Relaxed structures: Ga2Al2NP3

One point defect at a time was put into Ga2Al2NP3: N vacancy; P vacancy (next to 1 Al and 3 Ga). The perfect cell has 32 atoms. Its lattice was held, and the atoms relaxed.

Ga2Al2NP3 (R3m), relaxed in r2SCAN+D4:
{"group": "R3m", "cell": {"a": 3.668, "c": 36.05}, "sites": [["Al", "3a", 0, 0, 0.2419], ["Al", "3a", 0, 0, 0.5094], ["Ga", "3a", 0, 0, 0.7528], ["Ga", "3a", 0, 0, 0.9975], ["N", "3a", 0, 0, 0.5617], ["P", "3a", 0, 0, 0.0622], ["P", "3a", 0, 0, 0.3068], ["P", "3a", 0, 0, 0.8176]]}

A neutral P vacancy (next to 1 Al and 3 Ga) in Ga2Al2NP3 (R3m), 32-atom cell, spin-polarized, relaxed in r2SCAN:
{"group": "R3m", "cell": {"a": 7.363, "c": 36.161}, "sites": [["Al", "3a", 0, 0, 0.0093], ["Al", "3a", 0, 0, 0.7394], ["Al", "9b", 0.0101, 0.5051, 0.7432], ["Al", "9b", 0.1675, 0.3351, 0.3434], ["Ga", "3a", 0, 0, 0.2513], ["Ga", "3a", 0, 0, 0.4965], ["Ga", "9b", 0.034, 0.517, 0.4959], ["Ga", "9b", 0.1667, 0.3334, 0.5861], ["N", "3a", 0, 0, 0.0619], ["N", "9b", 0.174, 0.348, 0.3961], ["P", "3a", 0, 0, 0.3187], ["P", "3a", 0, 0, 0.5619], ["P", "9b", 0.0004, 0.5002, 0.3178], ["P", "9b", 0.003, 0.5015, 0.5614], ["P", "9b", 0.0042, 0.5021, 0.8077]]}

A neutral P vacancy (next to 1 Al and 3 Ga) in Ga2Al2NP3 (R3m), 32-atom cell, spin-polarized, relaxed in PBEsol:
{"group": "R3m", "cell": {"a": 7.349, "c": 36.115}, "sites": [["Al", "3a", 0, 0, 0.2604], ["Al", "3a", 0, 0, 0.9905], ["Al", "9b", 0.0014, 0.5007, 0.9897], ["Al", "9b", 0.1711, 0.3421, 0.5903], ["Ga", "3a", 0, 0, 0.5036], ["Ga", "3a", 0, 0, 0.749], ["Ga", "9b", 0.0001, 0.5, 0.7473], ["Ga", "9b", 0.1855, 0.371, 0.8378], ["N", "3a", 0, 0, 0.9377], ["N", "9b", 0.0131, 0.5066, 0.9368], ["P", "3a", 0, 0, 0.4382], ["P", "3a", 0, 0, 0.6816], ["P", "9b", 0.1669, 0.3338, 0.0156], ["P", "9b", 0.1685, 0.3369, 0.7722], ["P", "9b", 0.1692, 0.3384, 0.5256]]}

A neutral P vacancy (next to 1 Al and 3 Ga) in Ga2Al2NP3 (R3m), 32-atom cell, spin-polarized, relaxed in r2SCAN+D4:
{"group": "R3m", "cell": {"a": 7.336, "c": 36.05}, "sites": [["Al", "3a", 0, 0, 0.2602], ["Al", "3a", 0, 0, 0.9906], ["Al", "9b", 0.0016, 0.5008, 0.9899], ["Al", "9b", 0.1713, 0.3427, 0.5902], ["Ga", "3a", 0, 0, 0.5034], ["Ga", "3a", 0, 0, 0.7488], ["Ga", "9b", 0.0002, 0.5001, 0.7472], ["Ga", "9b", 0.1844, 0.3689, 0.8376], ["N", "3a", 0, 0, 0.938], ["N", "9b", 0.0138, 0.5069, 0.9371], ["P", "3a", 0, 0, 0.4381], ["P", "3a", 0, 0, 0.6815], ["P", "9b", 0.1669, 0.3337, 0.0156], ["P", "9b", 0.1683, 0.3367, 0.7721], ["P", "9b", 0.1688, 0.3376, 0.5257]]}
